Relaxed structures: Sr2CuO3

Biaxial strain was applied to Sr2CuO3 in the (010) plane. Positive strain is tensile. The atoms and the rest of the lattice relaxed, so that the only stress is the imposed one.

Sr2CuO3 (Immm), relaxed in rMS-RPBEl (VASP):
{"group": "Immm", "cell": {"a": 3.573, "b": 3.991, "c": 12.728}, "sites": [["Cu", "2a", 0, 0, 0], ["O", "2d", 0, 0.5, 0], ["O", "4i", 0, 0, 0.1539], ["Sr", "4i", 0, 0, 0.354]]}

Sr2CuO3 (Immm), -2% biaxial strain in the (010) plane, relaxed in r2SCAN (our DFT code):
{"group": "Immm", "cell": {"a": 3.44, "b": 3.982, "c": 12.335}, "sites": [["Cu", "2a", 0, 0, 0], ["O", "2d", 0, 0.5, 0], ["O", "4i", 0, 0, 0.1544], ["Sr", "4i", 0, 0, 0.3528]]}

Sr2CuO3 (Immm), -2% biaxial strain in the (010) plane, relaxed in PBEsol (our DFT code):
{"group": "Immm", "cell": {"a": 3.417, "b": 3.964, "c": 12.226}, "sites": [["Cu", "2a", 0, 0, 0], ["O", "2d", 0, 0.5, 0], ["O", "4i", 0, 0, 0.1549], ["Sr", "4i", 0, 0, 0.3528]]}

Sr2CuO3 (Immm), -2% biaxial strain in the (010) plane, relaxed in rMS-RPBEl (VASP):
{"group": "Immm", "cell": {"a": 3.502, "b": 4.041, "c": 12.474}, "sites": [["Cu", "2a", 0, 0, 0], ["O", "2d", 0, 0.5, 0], ["O", "4i", 0, 0, 0.1545], ["Sr", "4i", 0, 0, 0.3535]]}

Sr2CuO3 (Immm), -2% biaxial strain in the (010) plane, relaxed in HSE06 (our DFT code):
{"group": "Immm", "cell": {"a": 3.432, "b": 3.996, "c": 12.345}, "sites": [["Cu", "2a", 0, 0, 0], ["O", "2d", 0, 0.5, 0], ["O", "4i", 0, 0, 0.1543], ["Sr", "4i", 0, 0, 0.3527]]}

Sr2CuO3 (Immm), -2% biaxial strain in the (010) plane, relaxed in LDA (SIESTA):
{"group": "Immm", "cell": {"a": 3.38, "b": 3.922, "c": 12.175}, "sites": [["Cu", "2a", 0, 0, 0], ["O", "2d", 0, 0.5, 0], ["O", "4i", 0, 0, 0.1552], ["Sr", "4i", 0, 0, 0.3523]]}

Sr2CuO3 (Immm), -1% biaxial strain in the (010) plane, relaxed in r2SCAN (our DFT code):
{"group": "Immm", "cell": {"a": 3.475, "b": 3.955, "c": 12.461}, "sites": [["Cu", "2a", 0, 0, 0], ["O", "2d", 0, 0.5, 0], ["O", "4i", 0, 0, 0.1542], ["Sr", "4i", 0, 0, 0.353]]}

Sr2CuO3 (Immm), -1% biaxial strain in the (010) plane, relaxed in PBEsol (our DFT code):
{"group": "Immm", "cell": {"a": 3.452, "b": 3.937, "c": 12.351}, "sites": [["Cu", "2a", 0, 0, 0], ["O", "2d", 0, 0.5, 0], ["O", "4i", 0, 0, 0.1547], ["Sr", "4i", 0, 0, 0.353]]}

Sr2CuO3 (Immm), -1% biaxial strain in the (010) plane, relaxed in rMS-RPBEl (VASP):
{"group": "Immm", "cell": {"a": 3.538, "b": 4.015, "c": 12.602}, "sites": [["Cu", "2a", 0, 0, 0], ["O", "2d", 0, 0.5, 0], ["O", "4i", 0, 0, 0.1542], ["Sr", "4i", 0, 0, 0.3537]]}

Sr2CuO3 (Immm), -1% biaxial strain in the (010) plane, relaxed in HSE06 (our DFT code):
{"group": "Immm", "cell": {"a": 3.467, "b": 3.967, "c": 12.471}, "sites": [["Cu", "2a", 0, 0, 0], ["O", "2d", 0, 0.5, 0], ["O", "4i", 0, 0, 0.1541], ["Sr", "4i", 0, 0, 0.3529]]}

Sr2CuO3 (Immm), -1% biaxial strain in the (010) plane, relaxed in LDA (SIESTA):
{"group": "Immm", "cell": {"a": 3.414, "b": 3.897, "c": 12.299}, "sites": [["Cu", "2a", 0, 0, 0], ["O", "2d", 0, 0.5, 0], ["O", "4i", 0, 0, 0.155], ["Sr", "4i", 0, 0, 0.3524]]}

Sr2CuO3 (Immm), +1% biaxial strain in the (010) plane, relaxed in r2SCAN (our DFT code):
{"group": "Immm", "cell": {"a": 3.545, "b": 3.904, "c": 12.713}, "sites": [["Cu", "2a", 0, 0, 0], ["O", "2d", 0, 0.5, 0], ["O", "4i", 0, 0, 0.1539], ["Sr", "4i", 0, 0, 0.3534]]}

Sr2CuO3 (Immm), +1% biaxial strain in the (010) plane, relaxed in PBEsol (our DFT code):
{"group": "Immm", "cell": {"a": 3.522, "b": 3.887, "c": 12.6}, "sites": [["Cu", "2a", 0, 0, 0], ["O", "2d", 0, 0.5, 0], ["O", "4i", 0, 0, 0.1543], ["Sr", "4i", 0, 0, 0.3534]]}

Sr2CuO3 (Immm), +1% biaxial strain in the (010) plane, relaxed in rMS-RPBEl (VASP):
{"group": "Immm", "cell": {"a": 3.609, "b": 3.968, "c": 12.856}, "sites": [["Cu", "2a", 0, 0, 0], ["O", "2d", 0, 0.5, 0], ["O", "4i", 0, 0, 0.1537], ["Sr", "4i", 0, 0, 0.3542]]}

Sr2CuO3 (Immm), +1% biaxial strain in the (010) plane, relaxed in HSE06 (our DFT code):
{"group": "Immm", "cell": {"a": 3.537, "b": 3.914, "c": 12.723}, "sites": [["Cu", "2a", 0, 0, 0], ["O", "2d", 0, 0.5, 0], ["O", "4i", 0, 0, 0.1539], ["Sr", "4i", 0, 0, 0.3532]]}

Sr2CuO3 (Immm), +1% biaxial strain in the (010) plane, relaxed in LDA (SIESTA):
{"group": "Immm", "cell": {"a": 3.483, "b": 3.849, "c": 12.547}, "sites": [["Cu", "2a", 0, 0, 0], ["O", "2d", 0, 0.5, 0], ["O", "4i", 0, 0, 0.1547], ["Sr", "4i", 0, 0, 0.3527]]}

Sr2CuO3 (Immm), +2% biaxial strain in the (010) plane, relaxed in r2SCAN (our DFT code):
{"group": "Immm", "cell": {"a": 3.58, "b": 3.88, "c": 12.838}, "sites": [["Cu", "2a", 0, 0, 0], ["O", "2d", 0, 0.5, 0], ["O", "4i", 0, 0, 0.1538], ["Sr", "4i", 0, 0, 0.3536]]}

Sr2CuO3 (Immm), +2% biaxial strain in the (010) plane, relaxed in PBEsol (our DFT code):
{"group": "Immm", "cell": {"a": 3.557, "b": 3.863, "c": 12.725}, "sites": [["Cu", "2a", 0, 0, 0], ["O", "2d", 0, 0.5, 0], ["O", "4i", 0, 0, 0.1542], ["Sr", "4i", 0, 0, 0.3536]]}

Sr2CuO3 (Immm), +2% biaxial strain in the (010) plane, relaxed in rMS-RPBEl (VASP):
{"group": "Immm", "cell": {"a": 3.645, "b": 3.945, "c": 12.983}, "sites": [["Cu", "2a", 0, 0, 0], ["O", "2d", 0, 0.5, 0], ["O", "4i", 0, 0, 0.1534], ["Sr", "4i", 0, 0, 0.3545]]}

Sr2CuO3 (Immm), +2% biaxial strain in the (010) plane, relaxed in HSE06 (our DFT code):
{"group": "Immm", "cell": {"a": 3.572, "b": 3.888, "c": 12.849}, "sites": [["Cu", "2a", 0, 0, 0], ["O", "2d", 0, 0.5, 0], ["O", "4i", 0, 0, 0.1538], ["Sr", "4i", 0, 0, 0.3534]]}

Sr2CuO3 (Immm), +2% biaxial strain in the (010) plane, relaxed in LDA (SIESTA):
{"group": "Immm", "cell": {"a": 3.517, "b": 3.826, "c": 12.671}, "sites": [["Cu", "2a", 0, 0, 0], ["O", "2d", 0, 0.5, 0], ["O", "4i", 0, 0, 0.1546], ["Sr", "4i", 0, 0, 0.3529]]}

Sr2CuO3 (Immm), +2% biaxial strain in the (010) plane, other dimensions held, relaxed in r2SCAN (our DFT code):
{"group": "Immm", "cell": {"a": 3.58, "b": 3.929, "c": 12.838}, "sites": [["Cu", "2a", 0, 0, 0], ["O", "2d", 0, 0.5, 0], ["O", "4i", 0, 0, 0.1532], ["Sr", "4i", 0, 0, 0.3538]]}

Sr2CuO3 (Immm), +2% biaxial strain in the (010) plane, other dimensions held, relaxed in PBEsol (our DFT code):
{"group": "Immm", "cell": {"a": 3.557, "b": 3.912, "c": 12.725}, "sites": [["Cu", "2a", 0, 0, 0], ["O", "2d", 0, 0.5, 0], ["O", "4i", 0, 0, 0.1537], ["Sr", "4i", 0, 0, 0.3538]]}

Sr2CuO3 (Immm), +2% biaxial strain in the (010) plane, other dimensions held, relaxed in rMS-RPBEl (VASP):
{"group": "Immm", "cell": {"a": 3.645, "b": 3.991, "c": 12.983}, "sites": [["Cu", "2a", 0, 0, 0], ["O", "2d", 0, 0.5, 0], ["O", "4i", 0, 0, 0.1529], ["Sr", "4i", 0, 0, 0.3547]]}

Sr2CuO3 (Immm), +2% biaxial strain in the (010) plane, other dimensions held, relaxed in HSE06 (our DFT code):
{"group": "Immm", "cell": {"a": 3.572, "b": 3.94, "c": 12.849}, "sites": [["Cu", "2a", 0, 0, 0], ["O", "2d", 0, 0.5, 0], ["O", "4i", 0, 0, 0.1532], ["Sr", "4i", 0, 0, 0.3536]]}

Sr2CuO3 (Immm), +2% biaxial strain in the (010) plane, other dimensions held, relaxed in LDA (SIESTA):
{"group": "Immm", "cell": {"a": 3.517, "b": 3.873, "c": 12.671}, "sites": [["Cu", "2a", 0, 0, 0], ["O", "2d", 0, 0.5, 0], ["O", "4i", 0, 0, 0.1541], ["Sr", "4i", 0, 0, 0.3531]]}
